Relaxed structures: KHS

Films of KHS with (010) faces were cut to different thicknesses. Each has the bulk's composition, and bare surfaces. Indices refer to the conventional cell of the ordered crystal (P21/m). The in-plane lattice was held at the bulk's, and all atoms relaxed.

The (010) surface of KHS (P21/m), 4.9 Å film, relaxed in PBEsol (Quantum ESPRESSO):
6
Lattice="6.4985 0.0004 0 -0.8534 4.1927 0 0 0 15.4327" pbc="T T F"
H 1.428 2.157 5.868
S 1.346 0.94 6.472
K 4.627 1.083 6.705
K 1.018 3.11 8.728
S 4.3 3.253 8.961
H 4.217 2.036 9.565

The (010) surface of KHS (P21/m), 7.3 Å film, relaxed in PBEsol (Quantum ESPRESSO):
9
Lattice="6.4985 0.0004 0 -0.8534 4.1927 0 0 0 17.8654" pbc="T T F"
H 1.6 2.277 6.023
S 1.629 1.019 6.543
K 4.902 0.99 6.612
H 3.554 2.048 8.933
S 4.416 3.104 8.933
K 1.095 3.185 8.933
S 1.629 1.019 11.322
K 4.902 0.99 11.253
H 1.6 2.277 11.842

The (010) surface of KHS (P21/m), 12.2 Å film, relaxed in PBEsol (Quantum ESPRESSO):
15
Lattice="6.4985 0.0004 0 -0.8534 4.1927 0 0 0 22.7307" pbc="T T F"
H 1.43 2.24 5.958
S 1.455 0.992 6.504
K 4.732 0.999 6.623
S 4.349 3.114 8.938
K 1.045 3.187 8.862
H 3.576 2.013 9.156
K 5.024 0.988 11.365
S 1.736 1.092 11.365
H 2.328 2.317 11.365
H 3.576 2.013 13.575
S 4.349 3.114 13.793
K 1.045 3.187 13.869
K 4.732 0.999 16.108
S 1.455 0.992 16.226
H 1.43 2.24 16.772
